Orthorhombic SrMnSnO4 from first principles

The starting structure is that of BaPbGeO4 (P212121), with Pb replaced by Mn, Ge replaced by Sn, and Ba replaced by Sr.

VASP relaxed the atoms and the lattice in PBE+U, with PBE PAW potentials (O, Mn_pv, Sr_sv, Sn_d), a 520 eV cutoff, Gaussian smearing of 0.05 eV, U = 3.9 eV on Mn d and 4×4×2 k-points along the computed cell's own vectors. r2SCAN was run once at that geometry, with no U, from the same starting spins. The spins are collinear and spin–orbit coupling is left out, so no moment has an orbital part. An atom's moment is the part within a sphere round it, so the atoms' moments needn't add up to the cell's. In a test, such moments on V to Ni lay typically 0.2 to 0.4 μB from measured ordered moments. In a test, a search of spin orders like the one below ended with antiparallel spins for three in four known antiferromagnets, and with parallel ones for seven in eight ferromagnets.

Computing times, on virtual CPUs of a shared server
Method | k-points | Work | Runs | Total CPU time
PBE+U (VASP) | 4×4×2 | 1 cell of 28 atoms, relaxed | 6 | 6.2 h
r2SCAN (VASP) | 4×4×2 | 1 cell of 28 atoms, fixed geometry | 1 | 2.1 h
A total includes any relaxation, mostly from another method's geometry, and further runs for band edges, spin states, other properties or references, whose cells and meshes can differ.

The atoms moved far, or the cell changed much in shape, as it relaxed. So its bonds may not be those of the starting structure. The PBE+U formation energy is against the pure elements, each relaxed by the same method but with no U on Mn. It includes the fitted corrections of Wang et al. (2021) that the Materials Project uses: −0.687 eV for each O and −1.668 eV for each Mn. In a test on known compounds, such values lay typically 0.05 eV per atom from measured enthalpies, and over 0.18 in one case of ten. It doesn't show whether the crystal is stable against other compounds.

The crystal is orthorhombic (P212121). Its 28-atom cell in extended XYZ format, in Å:
28
Lattice="6.121 0 0 0 6.6305 0 0 0 11.3764" pbc="T T T"
O 2.534 0.77 0.289
O 5.594 2.546 11.088
O 0.527 5.861 5.977
O 3.587 4.085 5.4
O 4.774 5.965 2.487
O 1.713 3.981 8.89
O 4.408 0.666 8.175
O 1.347 2.65 3.202
O 2.622 4.385 0.512
O 5.683 5.561 10.864
O 0.438 2.246 6.201
O 3.498 1.069 5.176
O 1.68 5.899 3.121
O 4.74 4.047 8.255
O 1.381 0.732 8.809
O 4.441 2.583 2.567
Mn 2.531 5.871 5.051
Mn 5.591 4.075 6.325
Mn 0.53 0.759 10.739
Mn 3.59 2.556 0.637
Sr 3.231 5.751 9.578
Sr 0.17 4.195 1.799
Sr 5.951 0.88 3.889
Sr 2.89 2.435 7.487
Sn 3.032 5.98 1.657
Sn 6.092 3.965 9.719
Sn 0.029 0.65 7.345
Sn 3.089 2.665 4.031

Spin moments in μB, in the same order of atoms:
PBE+U: 0.00 0.00 0.00 0.00 0.00 0.00 0.00 0.00 −0.02 0.02 −0.02 0.02 0.02 −0.02 0.02 −0.02 4.58 −4.58 4.58 −4.58 0.00 0.00 0.00 0.00 0.00 0.00 0.00 0.00
r2SCAN: 0.00 0.00 0.00 0.00 0.01 −0.01 0.01 −0.01 −0.03 0.03 −0.03 0.03 0.04 −0.04 0.04 −0.04 4.48 −4.48 4.48 −4.48 0.00 0.00 0.00 0.00 0.00 0.00 0.00 0.00

Property | Method and value
Net spin moment of the 28-atom cell | PBE+U gives 0.00 μB, r2SCAN gives 0.00 μB
Formation energy | PBE+U gives −2.323 eV/atom
Volume | PBE+U gives 16.49 Å³ per atom

In PBE+U the state given has antiparallel spins that cancel, and a gap at the computed k-points. Its spins started with sizes of 5 μB on Mn. The crystal was first relaxed from a start with parallel spins, and two other patterns of signs were then tried at that geometry. The lower lay 12 meV per atom of Mn below the first state, so it was relaxed in its turn and is the one given. The first had parallel spins, with a net moment of 20.00 μB for this cell. An order that wasn't tried may lie lower. The relaxation kept the symmetry of the atoms and their starting spins. Any distortions of under 0.02 Å were then averaged out.